Relaxed structures: YAu2In

Films of YAu2In were cut with (10-10) or (11-20) faces. Each has the bulk's composition, and bare surfaces. Indices refer to the conventional cell of the ordered crystal (P63/mmc). The in-plane lattice was held at the bulk's, and all atoms relaxed.

YAu2In (P63/mmc), relaxed in PBEsol:
{"group": "P6_3/mmc", "cell": {"a": 4.688, "c": 8.895}, "sites": [["Au", "4f", "1/3", "2/3", 0.5917], ["In", "2a", 0, 0, 0], ["Y", "2c", "1/3", "2/3", 0.25]]}

The (10-10) surface of YAu2In (P63/mmc), 12.2 Å film, relaxed in r2SCAN:
24
Lattice="4.7185 0 0 0 9.0113 0 0 0 23.8267" pbc="T T F"
Au 0 5.396 6.565
Au 0 8.121 6.565
Y 0 2.253 6.736
In 2.359 0.201 7.584
In 2.359 4.304 7.584
Y 0 6.758 9.185
Au 0 0.833 9.294
Au 0 3.673 9.294
Au 2.359 5.312 10.385
Au 2.359 8.205 10.385
Y 2.359 2.253 10.664
In 0 0 11.913
In 0 4.506 11.913
Y 2.359 6.758 13.163
Au 2.359 0.806 13.441
Au 2.359 3.7 13.441
Au 0 5.339 14.533
Au 0 8.178 14.533
Y 0 2.253 14.642
In 2.359 4.707 16.243
In 2.359 8.81 16.243
Y 0 6.758 17.091
Au 0 0.891 17.262
Au 0 3.615 17.262

The (10-10) surface of YAu2In (P63/mmc), 12.2 Å film, relaxed in PBEsol:
24
Lattice="4.6878 0 0 0 8.8949 0 0 0 23.8267" pbc="T T F"
Au 0 5.319 6.623
Au 0 8.023 6.623
Y 0 2.224 6.748
In 2.344 0.22 7.624
In 2.344 4.227 7.624
Y 0 6.671 9.214
Au 0 0.818 9.298
Au 0 3.629 9.298
Au 2.344 5.238 10.408
Au 2.344 8.105 10.408
Y 2.344 2.224 10.669
In 0 0 11.913
In 0 4.447 11.913
Y 2.344 6.671 13.158
Au 2.344 0.79 13.419
Au 2.344 3.657 13.419
Au 0 5.266 14.529
Au 0 8.077 14.529
Y 0 2.224 14.613
In 2.344 4.668 16.202
In 2.344 8.675 16.202
Y 0 6.671 17.079
Au 0 0.872 17.204
Au 0 3.576 17.204

The (11-20) surface of YAu2In (P63/mmc), 9.4 Å film, relaxed in r2SCAN:
32
Lattice="9.0113 0 0 0 8.1727 0 0 0 20.0322" pbc="T T F"
In 0 4.086 6.203
In 4.506 4.086 6.203
Au 0.821 1.382 6.546
Au 3.685 1.382 6.546
Au 5.326 6.791 6.546
Au 8.19 6.791 6.546
Y 6.758 1.298 6.653
Y 2.253 6.875 6.653
Au 5.324 2.813 8.779
Au 8.193 2.813 8.779
Au 0.819 5.36 8.779
Au 3.687 5.36 8.779
In 0 0 8.858
In 4.506 0 8.858
Y 2.253 2.665 8.9
Y 6.758 5.508 8.9
Y 6.758 1.422 11.132
Y 2.253 6.751 11.132
In 0 4.086 11.174
In 4.506 4.086 11.174
Au 0.819 1.274 11.253
Au 3.687 1.274 11.253
Au 5.324 6.899 11.253
Au 8.193 6.899 11.253
Y 2.253 2.789 13.379
Y 6.758 5.384 13.379
Au 5.326 2.705 13.486
Au 8.19 2.705 13.486
Au 0.821 5.468 13.486
Au 3.685 5.468 13.486
In 0 0 13.829
In 4.506 0 13.829

The (11-20) surface of YAu2In (P63/mmc), 9.4 Å film, relaxed in PBEsol:
32
Lattice="8.8949 0 0 0 8.1194 0 0 0 20.0322" pbc="T T F"
In 0 4.06 6.261
In 4.447 4.06 6.261
Au 0.805 1.353 6.558
Au 3.642 1.353 6.558
Au 5.253 6.767 6.558
Au 8.089 6.767 6.558
Y 6.671 1.304 6.655
Y 2.224 6.815 6.655
Au 5.255 2.778 8.798
Au 8.087 2.778 8.798
Au 0.807 5.341 8.798
Au 3.64 5.341 8.798
In 0 0 8.868
In 4.447 0 8.868
Y 2.224 2.656 8.875
Y 6.671 5.463 8.875
Au 0.807 1.282 11.234
Au 3.64 1.282 11.234
Y 6.671 1.404 11.157
In 0 4.06 11.164
In 4.447 4.06 11.164
Y 2.224 6.716 11.157
Au 5.255 6.838 11.234
Au 8.087 6.838 11.234
Y 2.224 2.756 13.377
Y 6.671 5.364 13.377
Au 5.253 2.707 13.474
Au 8.089 2.707 13.474
Au 0.805 5.412 13.474
Au 3.642 5.412 13.474
In 0 0 13.771
In 4.447 0 13.771
